Relaxed structures: In7N2P2Sb3

In In7N2P2Sb3, every In atom was replaced by Al or Ga. Each began in the structure of In7N2P2Sb3, and the atoms and the lattice relaxed within its symmetry.

In7N2P2Sb3 (R3m), relaxed in PBEsol (VASP):
{"group": "R3m", "cell": {"a": 4.137, "c": 73.274}, "sites": [["In", "3a", 0, 0, 0.0037], ["In", "3a", 0, 0, 0.1419], ["In", "3a", 0, 0, 0.2809], ["In", "3a", 0, 0, 0.4392], ["In", "3a", 0, 0, 0.5679], ["In", "3a", 0, 0, 0.7261], ["In", "3a", 0, 0, 0.8437], ["N", "3a", 0, 0, 0.1713], ["N", "3a", 0, 0, 0.4685], ["P", "3a", 0, 0, 0.6025], ["P", "3a", 0, 0, 0.7601], ["Sb", "3a", 0, 0, 0.0414], ["Sb", "3a", 0, 0, 0.3194], ["Sb", "3a", 0, 0, 0.8832]]}

Al7N2P2Sb3 (R3m), unstable to distortion according to a learned potential, relaxed in PBEsol (VASP):
{"group": "R3m", "cell": {"a": 3.824, "c": 68.153}, "sites": [["Al", "3a", 0, 0, 0.0041], ["Al", "3a", 0, 0, 0.1424], ["Al", "3a", 0, 0, 0.2799], ["Al", "3a", 0, 0, 0.4414], ["Al", "3a", 0, 0, 0.5669], ["Al", "3a", 0, 0, 0.728], ["Al", "3a", 0, 0, 0.8422], ["N", "3a", 0, 0, 0.1698], ["N", "3a", 0, 0, 0.469], ["P", "3a", 0, 0, 0.6015], ["P", "3a", 0, 0, 0.7621], ["Sb", "3a", 0, 0, 0.0424], ["Sb", "3a", 0, 0, 0.3188], ["Sb", "3a", 0, 0, 0.8815]]}

Ga7N2P2Sb3 (R3m), unstable to distortion according to a learned potential, relaxed in PBEsol (VASP):
{"group": "R3m", "cell": {"a": 3.868, "c": 67.606}, "sites": [["Ga", "3a", 0, 0, 0.1567], ["Ga", "3a", 0, 0, 0.2735], ["Ga", "3a", 0, 0, 0.4322], ["Ga", "3a", 0, 0, 0.5605], ["Ga", "3a", 0, 0, 0.7196], ["Ga", "3a", 0, 0, 0.8579], ["Ga", "3a", 0, 0, 0.9963], ["N", "3a", 0, 0, 0.532], ["N", "3a", 0, 0, 0.8294], ["P", "3a", 0, 0, 0.2395], ["P", "3a", 0, 0, 0.3976], ["Sb", "3a", 0, 0, 0.1166], ["Sb", "3a", 0, 0, 0.6804], ["Sb", "3a", 0, 0, 0.958]]}

Ga7N2P2Sb3 (R3m), held on the lattice of In7N2P2Sb3, relaxed in r2SCAN (VASP):
{"group": "R3m", "cell": {"a": 4.174, "c": 73.194}, "sites": [["Ga", "3a", 0, 0, 0.0069], ["Ga", "3a", 0, 0, 0.1327], ["Ga", "3a", 0, 0, 0.2896], ["Ga", "3a", 0, 0, 0.4329], ["Ga", "3a", 0, 0, 0.581], ["Ga", "3a", 0, 0, 0.724], ["Ga", "3a", 0, 0, 0.8285], ["N", "3a", 0, 0, 0.159], ["N", "3a", 0, 0, 0.4592], ["P", "3a", 0, 0, 0.6136], ["P", "3a", 0, 0, 0.756], ["Sb", "3a", 0, 0, 0.0431], ["Sb", "3a", 0, 0, 0.3265], ["Sb", "3a", 0, 0, 0.8971]]}

Ga7N2P2Sb3 (R3m), held on the lattice of In7N2P2Sb3, relaxed in PBEsol (VASP):
{"group": "R3m", "cell": {"a": 4.137, "c": 73.269}, "sites": [["Ga", "3a", 0, 0, 0.0071], ["Ga", "3a", 0, 0, 0.1323], ["Ga", "3a", 0, 0, 0.2899], ["Ga", "3a", 0, 0, 0.4328], ["Ga", "3a", 0, 0, 0.5817], ["Ga", "3a", 0, 0, 0.7241], ["Ga", "3a", 0, 0, 0.8275], ["N", "3a", 0, 0, 0.1585], ["N", "3a", 0, 0, 0.459], ["P", "3a", 0, 0, 0.614], ["P", "3a", 0, 0, 0.756], ["Sb", "3a", 0, 0, 0.043], ["Sb", "3a", 0, 0, 0.3266], ["Sb", "3a", 0, 0, 0.8975]]}
